Tetragonal AgAlCl4 from first principles

This crystal was modelled from CuAlCl4 (P-42c) by replacing Cu by Ag.

Method
PBEsol: plane-wave DFT (VASP), gave the structure
PBEsol0: hybrid DFT (VASP), at the PBEsol geometry
PET-OMat-S: machine-learned potential, relaxed for itself
r2SCAN: meta-GGA DFT (VASP), relaxed for itself

Computing times, on virtual CPUs of a shared server
Method | k-points | One run
PBEsol (VASP) | 5×5×3 | 3 min on 1 CPU
r2SCAN (VASP) | 5×5×3 | 3.4 min on 4 CPUs
PBEsol0 (VASP) | 3×3×2 | 2.9 min on 8 CPUs
PET-OMat-S | n/a | under 1 s on 1 CPU
One run is the wall time to compute the 12-atom cell from scratch, at fixed geometry with those k-points, plus any analysis of its bands, orbitals and charges, which differs between methods.

The PBEsol0 k-mesh misses a band edge, which was reached by a step of 0.09 eV along the PBEsol bands.

Properties
Property | Method and value
Band gap (eV) | PBEsol gives 3.41, PBEsol0 gives 5.69, r2SCAN gives 4.08
Formation energy (eV/atom) | PBEsol gives −1.205, PET-OMat-S gives −1.401
Volume per atom (Å³) | PBEsol gives 28.84, PET-OMat-S gives 32.03, r2SCAN gives 29.24
Bulk modulus (GPa) | PBEsol gives 8, PET-OMat-S gives 7
Harmonic-mean electron mass (m_e) | PBEsol gives 0.440
Harmonic-mean hole mass (m_e) | PBEsol gives 1.60
Shear modulus (GPa) | PBEsol gives 3, PET-OMat-S gives 2
Debye temperature from elasticity (K) | PBEsol gives 107, PET-OMat-S gives 107

In PBEsol the gap is indirect; the valence edge is mainly Ag d and Cl p; the conduction edge is mainly Ag s and Cl s.

Stability
At 0 K, PBEsol finds no imaginary vibration at the zone centre.

Structure
{"space_group": "P-42c (No. 112)", "abc_angstrom": [5.798, 5.798, 10.295], "angles": [90, 90, 90], "sites": [["Al", "2b", 0.5, 0, 0.25], ["Cl", "8n", 0.2913, 0.2267, 0.1331], ["Ag", "2e", 0, 0, 0]]}

Al has 4 Cl at 2.15 Å; Ag has 4 Cl at 2.54 Å.